Relaxed structures: RbKAuAs

Films of RbKAuAs with (110) faces were cut to different thicknesses. Each has the bulk's composition, and bare surfaces. Indices refer to the conventional cell of the ordered crystal (Ama2). The in-plane lattice was held at the bulk's, and all atoms relaxed.

RbKAuAs (Ama2), relaxed in PBEsol:
{"group": "Ama2", "cell": {"a": 6.278, "b": 7.623, "c": 10.146}, "sites": [["As", "4b", 0.25, 0.2464, 0.8306], ["Au", "4a", 0, 0, 0.3241], ["K", "4b", 0.25, 0.3468, 0.1561], ["Rb", "4b", 0.25, 0.3476, 0.4995]]}

The (110) surface of RbKAuAs (Ama2), 4.9 Å film, relaxed in PBEsol:
16
Lattice="10.1451 0 0 0 9.8751 0 0 0 16.3826" pbc="T T F"
Au 6.905 8.163 5.861
Rb 4.39 5.411 6.228
K 9.309 5.272 6.487
Rb 4.808 1.003 6.814
K 8.733 0.951 7.089
Au 1.746 3.028 7.936
As 6.856 3.452 7.977
As 1.685 0.605 8.132
As 6.758 8.247 8.251
As 1.783 5.4 8.406
Au 6.819 5.824 8.447
K 3.661 7.901 9.294
Rb 9.88 7.848 9.568
K 4.236 3.579 9.895
Rb 9.462 3.44 10.154
Au 1.833 0.689 10.521

The (110) surface of RbKAuAs (Ama2), 7.3 Å film, relaxed in PBEsol:
24
Lattice="10.1451 0 0 0 9.8751 0 0 0 18.8084" pbc="T T F"
Rb 4.77 5.607 6.507
Rb 4.948 1.248 6.643
K 8.952 5.422 6.785
As 1.683 1.095 6.941
K 8.638 1.311 6.959
Au 1.736 3.473 7.443
Au 6.791 8.303 7.7
As 1.8 5.823 8.167
As 6.796 3.554 8.514
Rb 9.955 8.348 8.65
K 3.751 8.317 8.899
Au 1.772 0.964 9.404
Au 6.81 5.901 9.404
K 3.751 3.485 9.91
Rb 9.955 3.454 10.159
As 6.796 8.248 10.294
As 1.8 5.979 10.642
Au 6.791 3.499 11.109
Au 1.736 8.33 11.365
K 8.638 0.616 11.849
As 1.683 0.832 11.867
K 8.952 6.38 12.023
Rb 4.948 0.68 12.165
Rb 4.77 6.196 12.302

The (110) surface of RbKAuAs (Ama2), 9.7 Å film, relaxed in PBEsol:
32
Lattice="10.1451 0 0 0 9.8751 0 0 0 21.2343" pbc="T T F"
Rb 4.754 5.916 6.521
Rb 4.834 1.507 6.746
K 8.971 5.764 6.802
K 8.705 1.493 7.131
Au 1.764 3.647 7.584
Au 6.775 8.565 7.662
As 1.711 1.195 7.791
As 1.794 6.07 8.091
As 6.794 3.868 8.441
K 3.634 8.439 9.044
Rb 9.994 8.46 8.957
Au 6.838 6.183 9.41
K 3.778 4.03 9.851
Rb 9.943 3.845 10.073
Au 1.752 1.202 10.264
As 6.821 8.493 10.356
As 1.748 6.26 10.878
Au 6.824 3.676 10.971
Rb 4.871 1.033 11.161
K 8.851 0.848 11.384
Au 1.766 8.57 11.824
K 8.707 6.314 12.191
Rb 4.921 6.293 12.278
As 1.721 1.01 12.793
As 6.867 8.683 13.143
As 6.783 3.683 13.443
Au 1.702 6.187 13.572
Au 6.837 1.231 13.65
K 3.632 3.385 14.103
K 3.899 8.989 14.433
Rb 9.906 3.371 14.488
Rb 9.827 8.837 14.714

The (110) surface of RbKAuAs (Ama2), 12.1 Å film, relaxed in PBEsol:
40
Lattice="10.1451 0 0 0 9.8751 0 0 0 23.6602" pbc="T T F"
K 0.558 7.785 5.368
Rb 5.28 5.849 6.525
As 1.506 0.566 6.999
K 8.775 2.002 7.014
Au 1.753 3.04 6.952
As 1.907 5.45 7.13
Rb 4.781 1.255 7.22
Au 7.334 8.822 7.301
Rb 9.906 7.708 8.977
K 3.143 7.907 8.958
Au 1.534 0.996 9.419
As 6.629 3.342 9.387
Au 6.641 5.813 9.538
As 6.448 8.255 9.527
K 3.36 4.084 9.82
Rb 9.992 4.111 9.814
K 8.401 0.856 11.032
Rb 4.833 0.911 11.281
As 1.489 1.46 11.846
Au 6.7 3.914 11.83
As 1.489 6.369 11.815
Au 1.552 8.852 11.83
Rb 4.833 6.918 12.38
K 8.401 6.973 12.628
K 3.36 3.744 13.84
Rb 9.992 3.718 13.846
Au 6.641 2.016 14.122
As 6.448 9.448 14.133
Au 1.534 6.832 14.241
As 6.629 4.486 14.273
Rb 9.906 0.121 14.683
K 3.143 9.797 14.702
Rb 4.781 6.573 16.44
Au 7.334 8.881 16.36
As 1.907 2.378 16.53
K 8.775 5.826 16.646
Au 1.753 4.788 16.708
As 1.506 7.262 16.661
Rb 5.28 1.979 17.135
K 0.558 0.043 18.292
